Magnetic moments of Pr3NiGa10 (Pmmm)

The starting structure is Materials Project mp-632810.

Method
VASP relaxed the atoms and the lattice in PBE, with PBE PAW potentials (Ni_pv, Ga_d, Pr_3), a 520 eV cutoff, Gaussian smearing of 0.1 eV and 6×6×2 k-points along the computed cell's own vectors. The spins are collinear and spin–orbit coupling is left out, so no moment has an orbital part. An atom's moment is the part within a sphere round it, so the atoms' moments needn't add up to the cell's.

Computing times, on virtual CPUs of a shared Intel Xeon server
Method | k-points | Work | Runs | Total CPU time
PBE (VASP) | 6×6×2 | 1 cell of 14 atoms, relaxed | 6 | 13 h
A total includes any relaxation, mostly from another method's geometry, and further runs for band edges, spin states, other properties or references, whose cells and meshes can differ.

The 4f electrons of Pr are frozen in the core, as in Pr³⁺, so no computed moment includes theirs. By Hund's rules the free ion has 3.2 μB, from spin and orbit together, and a crystal's field can lower that. The PBE formation energy is against the pure elements, each relaxed by the same method, and has no fitted corrections. In a test on known compounds, such values lay typically 0.05 eV per atom from measured enthalpies, and over 0.18 in one case of ten. It doesn't show whether the crystal is stable against other compounds.

Structure
The crystal is orthorhombic, Pmmm (No. 47), with a = 4.287 Å, b = 4.304 Å, c = 15.403 Å. These and the sites are of the conventional cell, and the computed one has 14 atoms.

Element | Site | Position | Spin moment in PBE, without the 4f electrons of Pr (μB)
Ni | 1a | 0, 0, 0 | 0.00
Ga | 2t | 1/2, 1/2, 0.1837 | 0.00
Ga | 2t | 1/2, 1/2, 0.3420 | 0.00
Ga | 2s | 1/2, 0, 0.4195 | 0.00
Ga | 2s | 1/2, 0, 0.0846 | 0.00
Ga | 2r | 0, 1/2, 0.0842 | 0.00
Pr | 1g | 0, 1/2, 1/2 | 0.00
Pr | 2q | 0, 0, 0.2490 | 0.00

Results
Property | Method and value
Net spin moment of the 14-atom cell, without the 4f electrons of Pr | PBE gives 0.00 μB
Formation energy | PBE gives −0.561 eV/atom
Volume | PBE gives 20.30 Å³ per atom

In PBE the state given has no atom with a moment of 0.1 μB or more, and no gap or one of under 0.1 eV. Its spins started with sizes of 1.5 μB on Ni. The crystal was first relaxed from a start with parallel spins, and two other patterns of signs were then tried at that geometry. Both ended with much the same moments as the first. An order that wasn't tried may lie lower. The relaxation kept the symmetry of the atoms and their starting spins. Any distortions of under 0.02 Å were then averaged out.